Monoclinic Pb2Ge2Se3Te3 from first principles

Pb2Ge2Se3Te3 was built from Pb2Si2Se3Te3 (Cm; itself made from Sb2Te3 by substitution) by replacing Si by Ge.

We optimised the atoms and lattice with plane-wave rVV10 in our DFT code, keeping the symmetry. We then ran r2SCAN+rVV10 (our DFT code) on the result.

Computing times, on virtual CPUs of a shared Intel Xeon (Granite Rapids) server
Method | k-points | One run
rVV10 (our DFT code) | 8×4×8 | 2.8 min on 6 CPUs
r2SCAN+rVV10 (our DFT code) | 8×4×8 | 2.8 min on 2 CPUs
One run is the wall time to compute the 10-atom cell from scratch, at fixed geometry with those k-points, plus any analysis of its bands, orbitals and charges, which differs between methods.

The cell's proportions changed by 29% as it relaxed. A machine-learned potential finds that this structure, once disturbed, distorts and gains at least 17 meV per atom. The density of states is a broadened average over interpolated bands, and can be 20% or more from the value at the Fermi level itself. The geometry comes from the rVV10 functional, which tends to make lattice constants too large, by up to about 3%.

The crystal is monoclinic (Cm). Its primitive cell in extended XYZ format, in Å:
10
Lattice="0 4.1941 0 -1.2536 0 7.3093 9.7844 -2.097 -0.7108" pbc="T T T"
Ge 6.568 0 5.406
Ge 1.499 0 4.818
Se 3.142 0 2.885
Se 8.368 2.097 6.522
Se 2.446 2.097 6.285
Te 5.824 0 0.064
Te 5.416 2.097 3.913
Te -0.468 2.097 3.951
Pb 7.65 2.097 1.542
Pb 1.582 2.097 1.262

Method | Formation energy (eV/atom) | Volume per atom (Å³) | Density of states at E_F (states/eV per atom)
rVV10 | −0.151 | 29.62 | 0.60
r2SCAN+rVV10 | n/a | n/a | 0.53

It has no band gap in rVV10, and the states at the Fermi level are mainly Te p and Se p. Local-orbital LDA in the program CP2K disagrees on the volume per atom, giving 26.31 Å³.